Relaxed structures: YMn2Ge2

In YMn2Ge2, a fraction x of the Mn atoms was replaced by Ni. Every composition used one cell of 10 atoms with 4 of these sites, and the atoms and the lattice relaxed.

YMn2Ge2 (started in I4/mmm), spin-polarized, relaxed in BEEF-vdW (VASP):
{"group": "Fmmm", "cell": {"a": 5.569, "b": 5.57, "c": 10.889}, "sites": [["Ge", "8i", 0, 0, 0.3813], ["Mn", "8f", 0.25, 0.25, 0.25], ["Y", "4a", 0, 0, 0]]}

YMnNiGe2 (F222), spin-polarized, relaxed in PBEsol (our DFT code):
{"group": "F222", "cell": {"a": 5.627, "b": 5.633, "c": 10.201}, "sites": [["Ge", "8g", 0, 0, 0.3777], ["Mn", "4c", 0.25, 0.25, 0.25], ["Ni", "4d", 0.25, 0.25, 0.75], ["Y", "4a", 0, 0, 0]]}

YMnNiGe2 (started in F222), spin-polarized, relaxed in BEEF-vdW (VASP):
{"group": "I-4m2", "cell": {"a": 4.052, "c": 10.411}, "sites": [["Ge", "4e", 0, 0, 0.3794], ["Mn", "2c", 0, 0.5, 0.25], ["Ni", "2d", 0, 0.5, 0.75], ["Y", "2a", 0, 0, 0]]}

YMnNiGe2 (F222), spin-polarized, relaxed in r2SCAN (our DFT code) (doubtful):
{"group": "F222", "cell": {"a": 5.693, "b": 5.695, "c": 10.442}, "sites": [["Ge", "8g", 0, 0, 0.3811], ["Mn", "4c", 0.25, 0.25, 0.25], ["Ni", "4d", 0.25, 0.25, 0.75], ["Y", "4a", 0, 0, 0]]}

YMnNiGe2 (F222), spin-polarized, relaxed in HSE06 (our DFT code) (doubtful):
{"group": "F222", "cell": {"a": 5.7, "b": 5.702, "c": 10.591}, "sites": [["Ge", "8g", 0, 0, 0.384], ["Mn", "4c", 0.25, 0.25, 0.25], ["Ni", "4d", 0.25, 0.25, 0.75], ["Y", "4a", 0, 0, 0]]}

Y2MnNi3Ge4 (C222), relaxed in r2SCAN (our DFT code) (doubtful: a missing or small moment may come from starting with too little spin, or none):
{"group": "C222", "cell": {"a": 5.666, "b": 9.928, "c": 5.668}, "sites": [["Ge", "8l", 0.2478, 0.3788, 0.2518], ["Mn", "2c", 0, 0.5, 0.5], ["Ni", "2a", 0, 0, 0], ["Ni", "2b", 0, 0.5, 0], ["Ni", "2d", 0, 0, 0.5], ["Y", "4k", 0.25, 0.25, 0.7523]]}

YNi2Ge2 (Fmmm), relaxed in PBEsol (our DFT code):
{"group": "Fmmm", "cell": {"a": 5.674, "b": 5.676, "c": 9.7}, "sites": [["Ge", "8i", 0, 0, 0.3712], ["Ni", "8f", 0.25, 0.25, 0.25], ["Y", "4a", 0, 0, 0]]}

YNi2Ge2 (Fmmm), relaxed in r2SCAN (our DFT code):
{"group": "Fmmm", "cell": {"a": 5.712, "b": 5.714, "c": 9.748}, "sites": [["Ge", "8i", 0, 0, 0.3704], ["Ni", "8f", 0.25, 0.25, 0.25], ["Y", "4a", 0, 0, 0]]}
